Relaxed structures: WMoTe4

In WMoTe4, one W atom in 4 was replaced by V, In or Sb. All runs used one cell of 24 atoms, in which the atoms and the lattice relaxed.

V substituting for W in WMoTe4 (P-6m2), 1 in 4, relaxed in rev-vdW-DF2 (VASP):
{"group": "P-6m2", "cell": {"a": 7.088, "c": 13.939}, "sites": [["Mo", "1f", "2/3", "1/3", 0.5], ["Mo", "3k", 0.1666, 0.3332, 0.5], ["Te", "2g", 0, 0, 0.37], ["Te", "2i", "2/3", "1/3", 0.1329], ["Te", "6n", 0.0003, 0.5002, 0.37], ["Te", "6n", 0.1644, 0.3289, 0.1276], ["V", "1a", 0, 0, 0], ["W", "3j", 0.5033, 0.0066, 0]]}

Sb substituting for W in WMoTe4 (P-6m2), 1 in 4, relaxed in rev-vdW-DF2 (VASP):
24
Lattice="7.0193 0.0951 0.0006 -3.4272 6.2285 -0.0008 0.0013 -0.0012 14.5547" pbc="T T T"
Te 3.621 2.109 1.616
Te 0.057 2.203 1.779
Te -1.536 5.33 1.969
Te 1.545 5.032 2.358
Te -1.725 3.137 5.448
Te 3.486 0.078 5.485
Te 6.997 0.111 5.474
Te 1.783 3.158 5.481
Mo 0.011 2.095 7.275
Mo 3.555 2.153 7.275
Mo -1.695 5.2 7.275
Mo 1.815 5.247 7.275
Te 3.486 0.078 9.065
Te 6.997 0.111 9.077
Te -1.726 3.138 9.102
Te 1.783 3.158 9.069
Te 1.546 5.03 12.192
Te -1.535 5.329 12.581
Te 0.058 2.201 12.771
Te 3.622 2.107 12.935
W -1.594 3.41 14.552
W 1.705 3.491 14.552
W 0.376 5.908 14.552
Sb 3.264 5.953 14.553
